Crystal record: Mg2Y2LuIn (P-3m1)

This crystal was modelled from Mg2Y3In (P-3m1) by replacing 33.3% of the Y by Lu in an ordered pattern.

Structure relaxed by r2SCAN in our DFT code. Relaxed separately: the hybrid HSE06 (our DFT code), PBEsol (our DFT code) and the machine-learned potential MACE-MPA-0.

Computing times, on virtual CPUs of a shared AMD EPYC server
Method | k-points | One run
r2SCAN (our DFT code) | 8×8×6 | 40 s on 1 CPU
r2SCAN (VASP) | 8×8×6 | not given
PBEsol (our DFT code) | 8×8×6 | 30 s on 1 CPU
r2SCAN+D3(BJ)-ATM (our DFT code) | 8×8×6 | 28 s on 1 CPU
MS-PBEl (VASP) | 8×8×6 | not given
HSE06 (our DFT code) | 7×7×5 | 55 s on 4 CPUs
MACE-MPA-0 | n/a | under 1 s on 1 CPU
One run is the wall time to compute the 6-atom cell from scratch, at fixed geometry with those k-points, plus any analysis of its bands, orbitals and charges, which differs between methods.

HSE06 tends to make a metal's bands too wide and its moments too large, so a GGA is often nearer to measurement. The density of states is a broadened average over interpolated bands, and can be 20% or more from the value at the Fermi level itself.

Property | r2SCAN | HSE06 | PBEsol | MACE-MPA-0
Formation energy (eV/atom) | −0.312 | −0.323 | −0.262 | −0.257
Volume per atom (Å³) | 26.32 | 26.45 | 25.39 | 26.54
Bulk modulus (GPa) | n/a | 51 | 53 | 51
Density of states within 0.4 eV of E_F (states/eV per atom) | 0.70 | 0.57 | 0.80 | n/a
Shear modulus (GPa) | n/a | n/a | 31 | 28
Debye temperature from elasticity (K) | n/a | n/a | 264 | 251

It has no band gap in r2SCAN, and the states at the Fermi level are mainly Y d and Lu d. It has none in HSE06 either.

At 0 K, r2SCAN finds no imaginary vibration at the zone centre. Its r2SCAN energy of mixing from Mg2Y3In and Mg2Lu3In in the P-3m1 structure is −5 meV/atom.

The crystal is trigonal (P-3m1). Its primitive cell in extended XYZ format, in Å:
6
Lattice="5.2992 0 0 -2.6496 4.5892 0 0 0 6.494" pbc="T T T"
Mg 0 3.059 5.483
Mg 2.65 1.53 1.011
Lu 0 0 0
Y 0 3.059 2.124
Y 2.65 1.53 4.37
In 0 0 3.247